Relaxed structures: CoCu3In4

In CoCu3In4, every In atom was replaced by Al or Sn. Each began in the structure of CoCu3In4, and the atoms and the lattice relaxed within its symmetry.

CoCu3In4 (P3m1), spin-polarized, unstable to distortion according to a learned potential, relaxed in PBEsol (VASP):
{"group": "P3m1", "cell": {"a": 3.07, "c": 17.383}, "sites": [["Co", "1a", 0, 0, 0.2647], ["Cu", "1a", 0, 0, 0.0332], ["Cu", "1a", 0, 0, 0.4566], ["Cu", "1c", "2/3", "1/3", 0.36], ["In", "1a", 0, 0, 0.745], ["In", "1b", "1/3", "2/3", 0.1525], ["In", "1b", "1/3", "2/3", 0.577], ["In", "1c", "2/3", "1/3", 0.911]]}

CoCu3In4 (P3m1), spin-polarized, unstable to distortion according to a learned potential, relaxed in PBE (SIESTA):
{"group": "P3m1", "cell": {"a": 3.106, "c": 18.074}, "sites": [["Co", "1a", 0, 0, 0.265], ["Cu", "1a", 0, 0, 0.0346], ["Cu", "1a", 0, 0, 0.4547], ["Cu", "1c", "2/3", "1/3", 0.3592], ["In", "1a", 0, 0, 0.7454], ["In", "1b", "1/3", "2/3", 0.1528], ["In", "1b", "1/3", "2/3", 0.5758], ["In", "1c", "2/3", "1/3", 0.9125]]}

CoCu3Al4 (P3m1), spin-polarized, relaxed in PBE (SIESTA):
{"group": "P3m1", "cell": {"a": 2.72, "c": 17.016}, "sites": [["Al", "1a", 0, 0, 0.7486], ["Al", "1b", "1/3", "2/3", 0.1379], ["Al", "1b", "1/3", "2/3", 0.607], ["Al", "1c", "2/3", "1/3", 0.8907], ["Co", "1a", 0, 0, 0.2492], ["Cu", "1a", 0, 0, 0.015], ["Cu", "1a", 0, 0, 0.4853], ["Cu", "1c", "2/3", "1/3", 0.3663]]}

CoCu3Sn4 (P3m1), held on the lattice of CoCu3In4, spin-polarized, relaxed in PBEsol (VASP):
{"group": "P3m1", "cell": {"a": 3.07, "c": 17.383}, "sites": [["Co", "1a", 0, 0, 0.2619], ["Cu", "1a", 0, 0, 0.0381], ["Cu", "1a", 0, 0, 0.4537], ["Cu", "1c", "2/3", "1/3", 0.3575], ["Sn", "1a", 0, 0, 0.7434], ["Sn", "1b", "1/3", "2/3", 0.1566], ["Sn", "1b", "1/3", "2/3", 0.5741], ["Sn", "1c", "2/3", "1/3", 0.9147]]}

CoCu3Sn4 (P3m1), held on the lattice of CoCu3In4, spin-polarized, relaxed in PBE (SIESTA):
{"group": "P3m1", "cell": {"a": 3.106, "c": 18.072}, "sites": [["Co", "1a", 0, 0, 0.2624], ["Cu", "1a", 0, 0, 0.0385], ["Cu", "1a", 0, 0, 0.4527], ["Cu", "1c", "2/3", "1/3", 0.3571], ["Sn", "1a", 0, 0, 0.7433], ["Sn", "1b", "1/3", "2/3", 0.1567], ["Sn", "1b", "1/3", "2/3", 0.5736], ["Sn", "1c", "2/3", "1/3", 0.9156]]}
